Relaxed structures: CdAl2SnO6

In CdAl2SnO6, every Cd atom was replaced by Zn or Ba. Each began in the structure of CdAl2SnO6, and the atoms and the lattice relaxed within its symmetry.

CdAl2SnO6 (P-3m1), relaxed in r2SCAN+D3(BJ):
{"group": "P-3m1", "cell": {"a": 3.145, "c": 13.475}, "sites": [["Al", "2d", "1/3", "2/3", 0.2748], ["Cd", "1b", 0, 0, 0.5], ["O", "2c", 0, 0, 0.2381], ["O", "2d", "1/3", "2/3", 0.0741], ["O", "2d", "1/3", "2/3", 0.4004], ["Sn", "1a", 0, 0, 0]]}

CdAl2SnO6 (P-3m1), relaxed in rVV10:
{"group": "P-3m1", "cell": {"a": 3.213, "c": 13.443}, "sites": [["Al", "2d", "1/3", "2/3", 0.2718], ["Cd", "1b", 0, 0, 0.5], ["O", "2c", 0, 0, 0.2372], ["O", "2d", "1/3", "2/3", 0.0765], ["O", "2d", "1/3", "2/3", 0.3997], ["Sn", "1a", 0, 0, 0]]}

ZnAl2SnO6 (P-3m1), relaxed in r2SCAN+D3(BJ) (doubtful):
{"group": "P-3m1", "cell": {"a": 3.084, "c": 13.461}, "sites": [["Al", "2d", "1/3", "2/3", 0.2911], ["O", "2c", 0, 0, 0.2521], ["O", "2d", "1/3", "2/3", 0.0768], ["O", "2d", "1/3", "2/3", 0.4171], ["Sn", "1a", 0, 0, 0], ["Zn", "1b", 0, 0, 0.5]]}

ZnAl2SnO6 (P-3m1), relaxed in rVV10:
{"group": "P-3m1", "cell": {"a": 3.143, "c": 13.507}, "sites": [["Al", "2d", "1/3", "2/3", 0.2887], ["O", "2c", 0, 0, 0.2511], ["O", "2d", "1/3", "2/3", 0.0788], ["O", "2d", "1/3", "2/3", 0.4162], ["Sn", "1a", 0, 0, 0], ["Zn", "1b", 0, 0, 0.5]]}

BaAl2SnO6 (P-3m1), unstable to distortion according to a learned potential, relaxed in rVV10:
{"group": "P-3m1", "cell": {"a": 3.612, "c": 11.78}, "sites": [["Al", "2d", "1/3", "2/3", 0.2218], ["Ba", "1b", 0, 0, 0.5], ["O", "2c", 0, 0, 0.1924], ["O", "2d", "1/3", "2/3", 0.0637], ["O", "2d", "1/3", "2/3", 0.3664], ["Sn", "1a", 0, 0, 0]]}

ZnAl2SnO6 (P-3m1), held on the lattice of CdAl2SnO6, relaxed in r2SCAN+D3(BJ) (doubtful):
{"group": "P-3m1", "cell": {"a": 3.146, "c": 13.478}, "sites": [["Al", "2d", "1/3", "2/3", 0.2921], ["O", "2c", 0, 0, 0.2544], ["O", "2d", "1/3", "2/3", 0.0749], ["O", "2d", "1/3", "2/3", 0.4183], ["Sn", "1a", 0, 0, 0], ["Zn", "1b", 0, 0, 0.5]]}

ZnAl2SnO6 (P-3m1), held on the lattice of CdAl2SnO6, relaxed in rVV10:
{"group": "P-3m1", "cell": {"a": 3.214, "c": 13.437}, "sites": [["Al", "2d", "1/3", "2/3", 0.2884], ["O", "2c", 0, 0, 0.2522], ["O", "2d", "1/3", "2/3", 0.0772], ["O", "2d", "1/3", "2/3", 0.4169], ["Sn", "1a", 0, 0, 0], ["Zn", "1b", 0, 0, 0.5]]}
